Crystal record: ScMnAu2 (P4/mmm)

ScMnAu2 was built from ScMnPt2 (P4/mmm) by replacing Pt by Au.

Method
We optimised the atoms and lattice with plane-wave PBEsol in VASP, keeping the symmetry. For comparison we relaxed it with the machine-learned potential MACE-MPA-0.

Computing times, on virtual CPUs of a shared Intel Xeon server
Method | k-points | One run
PBEsol (VASP) | 9×9×10 | not given
r2SCAN (VASP) | 9×9×10 | not given
MS1 (VASP) | 9×9×10 | not given
MACE-MPA-0 | n/a | under 1 s on 1 CPU
PBEsol+DMFT (w2dynamics) | 16×12×12 | 6.8 min on 8 CPUs
One run is the wall time to compute the 4-atom cell from scratch, at fixed geometry with those k-points, plus any analysis of its bands, orbitals and charges, which differs between methods. DMFT's k-points and times are for primitive cells, which can have fewer atoms, and one run covers its bands and all the iterations of its loop.

PBEsol: This metal's shear constants change too much with the k-mesh or smearing to give. The formation energy's elemental references include antiferromagnetic fcc Mn. The anisotropy is the energy with the spins across an axis, as a mean over such directions, less that with them along it. Here that axis is the crystal's main axis of symmetry. It is the spin-orbit part alone, with no dipolar or shape energy, for a perfectly ordered crystal at 0 K, from the magnetic force theorem on a finer k-mesh than the one listed (in the first method, 15×15×18). In tests on 17 metals, PBEsol gave the measured sign for 16, but came within a factor of two for only 10. Bulk ScMnAu2 was computed with parallel spins. At its relaxed geometry under PBEsol, the lower of two antiparallel starts ends about 50 meV per magnetic atom lower, so the moment, gap and stability given are not the ground state's.

Structure
The crystal is tetragonal (P4/mmm). Its primitive cell in extended XYZ format, in Å:
4
Lattice="-4.4161 0 0 0 -4.4161 0 0 0 3.5186" pbc="T T T"
Sc 0 0 0
Mn -2.208 -2.208 0
Au 0 -2.208 1.759
Au -2.208 0 1.759

Properties
Method | Formation energy (eV/atom) | Spin moment per atom (μB) | Volume per atom (Å³) | Magnetocrystalline anisotropy (positive for an easy axis), in meV/atom
PBEsol | −0.348 | 0.91 | 17.15 | 0.246
MACE-MPA-0 | −0.399 | n/a | 17.90 | n/a

It has no band gap in PBEsol, and the states at the Fermi level are mainly Mn d and Sc d. In GPAW, PBEsol gives a magnetocrystalline anisotropy (positive for an easy axis) of 0.169 meV/atom. r2SCAN in the program VASP disagrees on the formation energy, giving −0.564 eV/atom. LDA in the program GPAW has no result, as it relaxes the crystal to another structure. LDA in the program Quantum ESPRESSO has no result, as it relaxes the crystal to another structure. Dynamical mean-field theory (PBEsol+DMFT in w2dynamics; U = 6 eV and J = 0.76 eV on Mn d) describes the paramagnet at 600 K. Such results depend on U and J. The paramagnet is a metal whose carriers scatter strongly off the large moments of Mn, so no mass enhancement is given. It has unscreened d moments of up to 3.6 μB.

Stability
At 0 K, PBEsol finds no imaginary vibration at the zone centre, though MACE-MPA-0 finds it unstable, with imaginary vibration in a supercell of 32 atoms (down to 31i cm⁻¹).